Relaxed structures: CaAuGa6

In CaAuGa6 at 5 GPa, every Au atom was replaced by Cu, Ag or Hg. Each began in the structure of CaAuGa6, and the atoms and the lattice relaxed at 5 GPa within its symmetry.

CaAuGa6 (P4/mmm), at 5 GPa, relaxed in PBEsol (VASP):
{"group": "P4/mmm", "cell": {"a": 4.168, "c": 8.29}, "sites": [["Au", "1b", 0, 0, 0.5], ["Ca", "1a", 0, 0, 0], ["Ga", "2h", 0.5, 0.5, 0.1435], ["Ga", "4i", 0, 0.5, 0.3161]]}

CaAuGa6 (P4/mmm), at 5 GPa, relaxed in BEEF-vdW (VASP):
{"group": "P4/mmm", "cell": {"a": 4.31, "c": 8.323}, "sites": [["Au", "1b", 0, 0, 0.5], ["Ca", "1a", 0, 0, 0], ["Ga", "2h", 0.5, 0.5, 0.1458], ["Ga", "4i", 0, 0.5, 0.3166]]}

CaCuGa6 (P4/mmm), at 5 GPa, relaxed in r2SCAN (VASP):
{"group": "P4/mmm", "cell": {"a": 4.234, "c": 7.68}, "sites": [["Ca", "1a", 0, 0, 0], ["Cu", "1b", 0, 0, 0.5], ["Ga", "2h", 0.5, 0.5, 0.1538], ["Ga", "4i", 0, 0.5, 0.3314]]}

CaCuGa6 (P4/mmm), at 5 GPa, relaxed in PBEsol (VASP):
{"group": "P4/mmm", "cell": {"a": 4.209, "c": 7.671}, "sites": [["Ca", "1a", 0, 0, 0], ["Cu", "1b", 0, 0, 0.5], ["Ga", "2h", 0.5, 0.5, 0.153], ["Ga", "4i", 0, 0.5, 0.3312]]}

CaCuGa6 (P4/mmm), at 5 GPa, relaxed in BEEF-vdW (VASP):
{"group": "P4/mmm", "cell": {"a": 4.325, "c": 7.764}, "sites": [["Ca", "1a", 0, 0, 0], ["Cu", "1b", 0, 0, 0.5], ["Ga", "2h", 0.5, 0.5, 0.1544], ["Ga", "4i", 0, 0.5, 0.3308]]}

CaAgGa6 (P4/mmm), at 5 GPa, relaxed in r2SCAN (VASP):
{"group": "P4/mmm", "cell": {"a": 4.387, "c": 7.668}, "sites": [["Ag", "1b", 0, 0, 0.5], ["Ca", "1a", 0, 0, 0], ["Ga", "2h", 0.5, 0.5, 0.1551], ["Ga", "4i", 0, 0.5, 0.3217]]}

CaAgGa6 (P4/mmm), at 5 GPa, relaxed in PBEsol (VASP):
{"group": "P4/mmm", "cell": {"a": 4.361, "c": 7.65}, "sites": [["Ag", "1b", 0, 0, 0.5], ["Ca", "1a", 0, 0, 0], ["Ga", "2h", 0.5, 0.5, 0.1545], ["Ga", "4i", 0, 0.5, 0.3213]]}

CaAgGa6 (P4/mmm), at 5 GPa, relaxed in BEEF-vdW (VASP):
{"group": "P4/mmm", "cell": {"a": 4.485, "c": 7.759}, "sites": [["Ag", "1b", 0, 0, 0.5], ["Ca", "1a", 0, 0, 0], ["Ga", "2h", 0.5, 0.5, 0.1557], ["Ga", "4i", 0, 0.5, 0.3206]]}

CaHgGa6 (P4/mmm), at 5 GPa, relaxed in r2SCAN (VASP):
{"group": "P4/mmm", "cell": {"a": 4.49, "c": 7.661}, "sites": [["Ca", "1a", 0, 0, 0], ["Ga", "2h", 0.5, 0.5, 0.156], ["Ga", "4i", 0, 0.5, 0.3116], ["Hg", "1b", 0, 0, 0.5]]}

CaHgGa6 (P4/mmm), at 5 GPa, relaxed in PBEsol (VASP):
{"group": "P4/mmm", "cell": {"a": 4.464, "c": 7.643}, "sites": [["Ca", "1a", 0, 0, 0], ["Ga", "2h", 0.5, 0.5, 0.1554], ["Ga", "4i", 0, 0.5, 0.3107], ["Hg", "1b", 0, 0, 0.5]]}

CaHgGa6 (P4/mmm), at 5 GPa, relaxed in BEEF-vdW (VASP):
{"group": "P4/mmm", "cell": {"a": 4.608, "c": 7.732}, "sites": [["Ca", "1a", 0, 0, 0], ["Ga", "2h", 0.5, 0.5, 0.1572], ["Ga", "4i", 0, 0.5, 0.3096], ["Hg", "1b", 0, 0, 0.5]]}
